Relaxed structures: Zr6CrN7

One point defect at a time was put into Zr6CrN7: Zr vacancy (site 2 of 3); Cr-on-Zr antisite (site 3 of 3). The perfect cell has 42 atoms. Its lattice was held, and the atoms relaxed.

Zr6CrN7 (R-3m), spin-polarized, relaxed in r2SCAN:
{"group": "R-3m", "cell": {"a": 3.21, "c": 54.553}, "sites": [["Cr", "3b", 0, 0, 0.5], ["N", "3a", 0, 0, 0], ["N", "6c", 0, 0, 0.1464], ["N", "6c", 0, 0, 0.2845], ["N", "6c", 0, 0, 0.4316], ["Zr", "6c", 0, 0, 0.0735], ["Zr", "6c", 0, 0, 0.2113], ["Zr", "6c", 0, 0, 0.3577]]}

Zr6CrN7 (started in R-3m), spin-polarized, relaxed in PBEsol (doubtful: it relaxed to a cell whose proportions differ from the given one's by over 8%):
{"group": "C2/m", "cell": {"a": 5.526, "b": 3.191, "c": 18.006, "beta": 95.87}, "sites": [["Cr", "2d", 0, 0.5, 0.5], ["N", "2a", 0, 0, 0], ["N", "4i", 0.0676, 0.5, 0.7028], ["N", "4i", 0.1472, 0, 0.4418], ["N", "4i", 0.2159, 0.5, 0.1479], ["Zr", "4i", 0.0739, 0, 0.2216], ["Zr", "4i", 0.142, 0.5, 0.9259], ["Zr", "4i", 0.2099, 0, 0.6293]]}

A neutral Zr vacancy (site 2 of 3) in Zr6CrN7 (R-3m), 42-atom cell, spin-polarized, relaxed in r2SCAN:
41
Lattice="0 -5.5604 0 -4.8155 2.7802 0 1.6052 -0.9267 -18.1845" pbc="T T T"
N 0.001 -3.707 -18.151
N -1.605 -0.927 -18.151
Zr -3.21 -1.918 -16.797
Zr 0.056 -1.821 -16.797
Zr -1.659 0.958 -16.801
N -1.537 -2.741 -15.545
N -3.21 -0.079 -15.545
N -0.067 0.039 -15.545
Zr -0.001 -3.709 -14.199
Zr -1.604 -0.925 -14.199
N -0.069 -1.893 -12.791
N -3.211 -1.774 -12.791
N -1.537 0.887 -12.791
Zr -1.646 -2.803 -11.565
Zr -3.211 0.047 -11.565
Zr 0.039 -0.022 -11.559
N -0.001 -3.706 -10.236
N -1.606 -0.927 -10.236
N -3.21 1.853 -10.192
Cr -3.209 -1.86 -9.119
Cr 0.007 -1.851 -9.119
Cr -1.613 0.931 -9.118
N -1.606 -2.781 -7.997
N -3.211 0.001 -7.997
N 0.001 -0.001 -7.996
Zr 0 -3.706 -6.673
Zr -1.606 -0.927 -6.673
Zr -3.211 1.854 -6.657
N -3.208 -1.85 -5.366
N -0.002 -1.857 -5.366
N -1.606 0.927 -5.366
Zr -1.604 -2.78 -3.998
Zr -3.21 -0.001 -3.998
Zr 0 0 -4.017
N 0.001 -3.704 -2.651
N -1.608 -0.929 -2.651
N -3.208 1.852 -2.651
Zr -3.223 -1.861 -1.314
Zr 0 -1.838 -1.314
Zr -1.591 0.918 -1.316
N 0 0 -0.001

A neutral Zr vacancy (site 2 of 3) in Zr6CrN7 (R-3m), 42-atom cell, spin-polarized, relaxed in PBEsol (doubtful: it relaxed to a cell whose proportions differ from the given one's by over 8%):
41
Lattice="0 -5.5262 0 -4.7859 2.7631 0 1.5953 -0.921 -17.9118" pbc="T T T"
N 0 -3.684 -17.88
N -1.595 -0.921 -17.88
Zr -3.191 -1.899 -16.544
Zr 0.05 -1.813 -16.544
Zr -1.645 0.949 -16.546
N -1.532 -2.727 -15.276
N -3.19 -0.073 -15.276
N -0.063 0.036 -15.277
Zr 0 -3.685 -13.962
Zr -1.595 -0.92 -13.962
N -0.076 -1.886 -12.563
N -3.191 -1.754 -12.563
N -1.52 0.877 -12.562
Zr -1.627 -2.781 -11.309
Zr -3.191 0.036 -11.309
Zr 0.031 -0.018 -11.306
N 0 -3.684 -10.035
N -1.596 -0.921 -10.035
N -3.191 1.842 -9.993
Cr -3.19 -1.845 -8.986
Cr 0.003 -1.841 -8.986
Cr -1.599 0.923 -8.985
N -1.593 -2.761 -7.915
N -3.191 -0.003 -7.915
N -0.003 0.001 -7.915
Zr 0 -3.684 -6.648
Zr -1.595 -0.921 -6.648
Zr -3.191 1.842 -6.64
N -3.189 -1.841 -5.329
N -0.001 -1.844 -5.329
N -1.595 0.921 -5.328
Zr -1.595 -2.763 -3.957
Zr -3.191 -0.001 -3.957
Zr 0 0 -3.97
N 0 -3.682 -2.634
N -1.597 -0.922 -2.634
N -3.189 1.841 -2.635
Zr -3.199 -1.847 -1.307
Zr 0 -1.832 -1.307
Zr -1.586 0.916 -1.307
N 0 0 -0.006

A neutral Cr-on-Zr antisite (site 3 of 3) in Zr6CrN7 (R-3m), 42-atom cell, spin-polarized, relaxed in r2SCAN:
42
Lattice="0 -5.5604 0 -4.8155 2.7802 0 1.6052 -0.9267 -18.1845" pbc="T T T"
N 0 -3.637 -18.113
N -1.545 -0.961 -18.113
N 1.545 -0.962 -18.113
Cr -0.001 -1.853 -16.858
Zr -3.21 -1.853 -16.846
Zr -1.605 0.927 -16.846
N -1.549 -2.748 -15.586
N 0 -0.065 -15.586
N -3.267 0.033 -15.586
Zr 0 -3.668 -14.21
Zr -1.571 -0.946 -14.209
Zr -3.244 1.834 -14.21
N -3.21 -1.854 -12.864
N -1.605 0.927 -12.864
N 0 -1.854 -12.842
Zr -1.594 -2.774 -11.552
Zr -3.221 0.006 -11.553
Zr 0 -0.012 -11.552
N -3.206 -3.704 -10.216
N 0 -3.713 -10.216
N -1.609 -0.924 -10.216
Cr -3.211 -1.854 -9.103
Cr 0.001 -1.854 -9.102
Cr -1.605 0.927 -9.103
N -1.603 -2.779 -7.99
N -3.212 0.001 -7.99
N 0 -0.002 -7.99
Zr -1.606 -0.926 -6.652
Zr -3.209 -3.706 -6.65
Zr 0 -3.708 -6.65
N -1.605 -4.632 -5.348
N -3.211 -1.854 -5.348
N 0.001 -1.854 -5.349
Zr 0.002 -5.559 -3.977
Zr -1.606 -2.782 -3.977
Zr -3.212 0.001 -3.978
N 0 -3.707 -2.622
N -1.605 -0.927 -2.631
N -3.21 1.853 -2.622
Zr -3.195 -1.845 -1.306
Zr -0.015 -1.845 -1.307
Zr -1.605 0.91 -1.306

A neutral Cr-on-Zr antisite (site 3 of 3) in Zr6CrN7 (R-3m), 42-atom cell, spin-polarized, relaxed in PBEsol (doubtful: it relaxed to a cell whose proportions differ from the given one's by over 8%):
42
Lattice="0 -5.5262 0 -4.7859 2.7631 0 1.5953 -0.921 -17.9118" pbc="T T T"
N 0 -3.623 -17.845
N -1.542 -0.952 -17.845
N 1.542 -0.952 -17.845
Zr -3.191 -1.842 -16.576
Cr 0 -1.842 -16.602
Zr -1.595 0.921 -16.576
N -1.544 -2.733 -15.328
N 0 -0.059 -15.328
N -3.242 0.03 -15.328
Zr 0 -3.653 -13.986
Zr -1.568 -0.937 -13.987
Zr -3.218 1.827 -13.986
N -3.191 -1.842 -12.635
N 0 -1.842 -12.619
N -1.595 0.921 -12.635
Zr -1.588 -2.758 -11.307
Zr -3.198 0.004 -11.308
Zr 0 -0.009 -11.307
N -3.187 -3.682 -10.022
N 0 -3.688 -10.022
N -1.599 -0.919 -10.021
Cr -3.19 -1.842 -8.966
Cr 0 -1.842 -8.96
Cr -1.595 0.921 -8.966
N -1.594 -2.762 -7.912
N -3.191 0 -7.912
N 0 -0.001 -7.912
Zr -3.19 -3.684 -6.625
Zr 0 -3.685 -6.625
Zr -1.596 -0.921 -6.625
N -1.595 -4.604 -5.304
N -3.191 -1.843 -5.304
N 0.001 -1.842 -5.306
Zr 0.002 -5.525 -3.934
Zr -1.595 -2.766 -3.934
Zr -3.192 0.001 -3.934
N 0 -3.684 -2.603
N -1.595 -0.921 -2.605
N -3.19 1.842 -2.603
Zr -3.179 -1.835 -1.291
Zr -0.012 -1.835 -1.292
Zr -1.595 0.907 -1.291
